Relaxed structures: BaSi2

In BaSi2, one Ba atom in 16 was replaced by Ca, Sr or Cs. All runs used one cell of 48 atoms, in which the atoms and the lattice relaxed.

BaSi2 (P4332), relaxed in r2SCAN+D3(BJ)-ATM:
{"group": "P4_332", "cell": {"a": 6.705}, "sites": [["Ba", "4b", 0.125, 0.875, 0.375], ["Si", "8c", 0.0818, 0.4182, 0.5818]]}

Ca substituting for Ba in BaSi2 (P4332), 1 in 16, relaxed in r2SCAN:
{"group": "R32", "cell": {"a": 18.976, "c": 11.649}, "sites": [["Ba", "9d", 0, 0.4997, 0], ["Ba", "9e", 0, 0.1243, 0.5], ["Ba", "9e", 0, 0.6244, 0.5], ["Ba", "18f", 0.0416, 0.2076, 0.8338], ["Ca", "3a", 0, 0, 0], ["Si", "6c", 0, 0, 0.2848], ["Si", "18f", 0.0015, 0.5007, 0.7071], ["Si", "18f", 0.0274, 0.3044, 0.5977], ["Si", "18f", 0.0277, 0.8042, 0.5976], ["Si", "18f", 0.0284, 0.8891, 0.2651], ["Si", "18f", 0.055, 0.8649, 0.069]]}

Ca substituting for Ba in BaSi2 (P4332), 1 in 16, relaxed in PBEsol:
{"group": "R32", "cell": {"a": 18.757, "c": 11.522}, "sites": [["Ba", "9d", 0, 0.4997, 0], ["Ba", "9e", 0, 0.1242, 0.5], ["Ba", "9e", 0, 0.6244, 0.5], ["Ba", "18f", 0.0417, 0.2076, 0.8338], ["Ca", "3a", 0, 0, 0], ["Si", "6c", 0, 0, 0.287], ["Si", "18f", 0.0016, 0.5009, 0.7058], ["Si", "18f", 0.0269, 0.3035, 0.5982], ["Si", "18f", 0.0272, 0.803, 0.598], ["Si", "18f", 0.0293, 0.8894, 0.2659], ["Si", "18f", 0.0556, 0.866, 0.0686]]}

Ca substituting for Ba in BaSi2 (P4332), 1 in 16, relaxed in r2SCAN+D3(BJ)-ATM:
{"group": "R32", "cell": {"a": 18.884, "c": 11.596}, "sites": [["Ba", "9d", 0, 0.4997, 0], ["Ba", "9e", 0, 0.1242, 0.5], ["Ba", "9e", 0, 0.6244, 0.5], ["Ba", "18f", 0.0416, 0.2077, 0.8338], ["Ca", "3a", 0, 0, 0], ["Si", "6c", 0, 0, 0.2849], ["Si", "18f", 0.0015, 0.5008, 0.7071], ["Si", "18f", 0.0274, 0.3043, 0.5977], ["Si", "18f", 0.0276, 0.8041, 0.5976], ["Si", "18f", 0.0284, 0.8891, 0.2652], ["Si", "18f", 0.0551, 0.8651, 0.0689]]}

Sr substituting for Ba in BaSi2 (P4332), 1 in 16, relaxed in r2SCAN:
{"group": "R32", "cell": {"a": 19.014, "c": 11.657}, "sites": [["Ba", "9d", 0, 0.4999, 0], ["Ba", "9e", 0, 0.1246, 0.5], ["Ba", "9e", 0, 0.6247, 0.5], ["Ba", "18f", 0.0416, 0.2081, 0.8335], ["Si", "6c", 0, 0, 0.2891], ["Si", "18f", 0.0008, 0.5004, 0.707], ["Si", "18f", 0.0273, 0.3045, 0.5977], ["Si", "18f", 0.0275, 0.8044, 0.5976], ["Si", "18f", 0.0285, 0.8892, 0.2646], ["Si", "18f", 0.0555, 0.8636, 0.0689], ["Sr", "3a", 0, 0, 0]]}

Sr substituting for Ba in BaSi2 (P4332), 1 in 16, relaxed in PBEsol:
{"group": "R32", "cell": {"a": 18.793, "c": 11.529}, "sites": [["Ba", "9d", 0, 0.4999, 0], ["Ba", "9e", 0, 0.1246, 0.5], ["Ba", "9e", 0, 0.6247, 0.5], ["Ba", "18f", 0.0417, 0.2081, 0.8335], ["Si", "6c", 0, 0, 0.2909], ["Si", "18f", 0.0008, 0.5005, 0.7056], ["Si", "18f", 0.0268, 0.3035, 0.5982], ["Si", "18f", 0.027, 0.8033, 0.5981], ["Si", "18f", 0.0295, 0.8896, 0.2653], ["Si", "18f", 0.056, 0.8646, 0.0685], ["Sr", "3a", 0, 0, 0]]}

Sr substituting for Ba in BaSi2 (P4332), 1 in 16, relaxed in r2SCAN+D3(BJ)-ATM:
{"group": "R32", "cell": {"a": 18.923, "c": 11.603}, "sites": [["Ba", "9d", 0, 0.4999, 0], ["Ba", "9e", 0, 0.1246, 0.5], ["Ba", "9e", 0, 0.6247, 0.5], ["Ba", "18f", 0.0416, 0.2081, 0.8335], ["Si", "6c", 0, 0, 0.2892], ["Si", "18f", 0.0008, 0.5004, 0.707], ["Si", "18f", 0.0273, 0.3044, 0.5977], ["Si", "18f", 0.0274, 0.8043, 0.5977], ["Si", "18f", 0.0286, 0.8893, 0.2647], ["Si", "18f", 0.0556, 0.8637, 0.0689], ["Sr", "3a", 0, 0, 0]]}

Cs substituting for Ba in BaSi2 (P4332), 1 in 16, relaxed in r2SCAN:
{"group": "R32", "cell": {"a": 19.103, "c": 11.678}, "sites": [["Ba", "9d", 0, 0.499, 0], ["Ba", "9e", 0, 0.1257, 0.5], ["Ba", "9e", 0, 0.6254, 0.5], ["Ba", "18f", 0.0417, 0.2059, 0.8356], ["Cs", "3a", 0, 0, 0], ["Si", "6c", 0, 0, 0.2986], ["Si", "18f", 0.0015, 0.5015, 0.2922], ["Si", "18f", 0.0268, 0.8053, 0.5974], ["Si", "18f", 0.0279, 0.305, 0.5985], ["Si", "18f", 0.0294, 0.8897, 0.2647], ["Si", "18f", 0.056, 0.8584, 0.0701]]}

Cs substituting for Ba in BaSi2 (P4332), 1 in 16, relaxed in PBEsol:
{"group": "R32", "cell": {"a": 18.88, "c": 11.54}, "sites": [["Ba", "9d", 0, 0.499, 0], ["Ba", "9e", 0, 0.1258, 0.5], ["Ba", "9e", 0, 0.6254, 0.5], ["Ba", "18f", 0.0419, 0.206, 0.8355], ["Cs", "3a", 0, 0, 0], ["Si", "6c", 0, 0, 0.2999], ["Si", "18f", 0.0015, 0.5014, 0.2936], ["Si", "18f", 0.0262, 0.8042, 0.598], ["Si", "18f", 0.0274, 0.3042, 0.5988], ["Si", "18f", 0.0303, 0.8903, 0.2652], ["Si", "18f", 0.0563, 0.8595, 0.0697]]}

Cs substituting for Ba in BaSi2 (P4332), 1 in 16, relaxed in r2SCAN+D3(BJ)-ATM:
{"group": "R32", "cell": {"a": 19.012, "c": 11.619}, "sites": [["Ba", "9d", 0, 0.499, 0], ["Ba", "9e", 0, 0.1257, 0.5], ["Ba", "9e", 0, 0.6255, 0.5], ["Ba", "18f", 0.0417, 0.2058, 0.8356], ["Cs", "3a", 0, 0, 0], ["Si", "6c", 0, 0, 0.2986], ["Si", "18f", 0.0015, 0.5014, 0.2923], ["Si", "18f", 0.0268, 0.8051, 0.5975], ["Si", "18f", 0.0279, 0.305, 0.5985], ["Si", "18f", 0.0294, 0.8897, 0.2647], ["Si", "18f", 0.0559, 0.8584, 0.0701]]}
